Relaxed structures: La2CrIr3P4

In La2CrIr3P4, every Ir atom was replaced by Co, Cu or Ru. Each began in the structure of La2CrIr3P4, and the atoms and the lattice relaxed within its symmetry.

La2CrIr3P4 (P-4m2), spin-polarized, relaxed in PBEsol (Quantum ESPRESSO):
{"group": "P-4m2", "cell": {"a": 4.166, "c": 9.605}, "sites": [["Cr", "1a", 0, 0, 0], ["Ir", "1b", 0.5, 0.5, 0], ["Ir", "2g", 0, 0.5, 0.6122], ["La", "2g", 0, 0.5, 0.2583], ["P", "1c", 0.5, 0.5, 0.5], ["P", "1d", 0, 0, 0.5], ["P", "2g", 0, 0.5, 0.8671]]}

La2CrIr3P4 (P-4m2), spin-polarized, relaxed in LAK (VASP):
{"group": "P-4m2", "cell": {"a": 4.247, "c": 9.763}, "sites": [["Cr", "1a", 0, 0, 0], ["Ir", "1b", 0.5, 0.5, 0], ["Ir", "2g", 0, 0.5, 0.6072], ["La", "2g", 0, 0.5, 0.2614], ["P", "1c", 0.5, 0.5, 0.5], ["P", "1d", 0, 0, 0.5], ["P", "2g", 0, 0.5, 0.863]]}

La2CrCo3P4 (P-4m2), spin-polarized, relaxed in PBEsol (Quantum ESPRESSO):
{"group": "P-4m2", "cell": {"a": 3.992, "c": 9.351}, "sites": [["Co", "1b", 0.5, 0.5, 0], ["Co", "2g", 0, 0.5, 0.6081], ["Cr", "1a", 0, 0, 0], ["La", "2g", 0, 0.5, 0.2608], ["P", "1c", 0.5, 0.5, 0.5], ["P", "1d", 0, 0, 0.5], ["P", "2g", 0, 0.5, 0.8652]]}

La2CrRu3P4 (P-4m2), spin-polarized, relaxed in LAK (VASP) (doubtful):
{"group": "P-4m2", "cell": {"a": 4.26, "c": 9.757}, "sites": [["Cr", "1a", 0, 0, 0], ["La", "2g", 0, 0.5, 0.2634], ["P", "1c", 0.5, 0.5, 0.5], ["P", "1d", 0, 0, 0.5], ["P", "2g", 0, 0.5, 0.8667], ["Ru", "1b", 0.5, 0.5, 0], ["Ru", "2g", 0, 0.5, 0.6107]]}

La2CrCu3P4 (P-4m2), held on the lattice of La2CrIr3P4, spin-polarized, relaxed in r2SCAN (VASP):
{"group": "P-4m2", "cell": {"a": 4.215, "c": 9.709}, "sites": [["Cr", "1a", 0, 0, 0], ["Cu", "1b", 0.5, 0.5, 0], ["Cu", "2g", 0, 0.5, 0.6138], ["La", "2g", 0, 0.5, 0.2641], ["P", "1c", 0.5, 0.5, 0.5], ["P", "1d", 0, 0, 0.5], ["P", "2g", 0, 0.5, 0.8594]]}

La2CrCu3P4 (P-4m2), held on the lattice of La2CrIr3P4, spin-polarized, relaxed in PBEsol (Quantum ESPRESSO):
{"group": "P-4m2", "cell": {"a": 4.166, "c": 9.605}, "sites": [["Cr", "1a", 0, 0, 0], ["Cu", "1b", 0.5, 0.5, 0], ["Cu", "2g", 0, 0.5, 0.6172], ["La", "2g", 0, 0.5, 0.261], ["P", "1c", 0.5, 0.5, 0.5], ["P", "1d", 0, 0, 0.5], ["P", "2g", 0, 0.5, 0.8649]]}
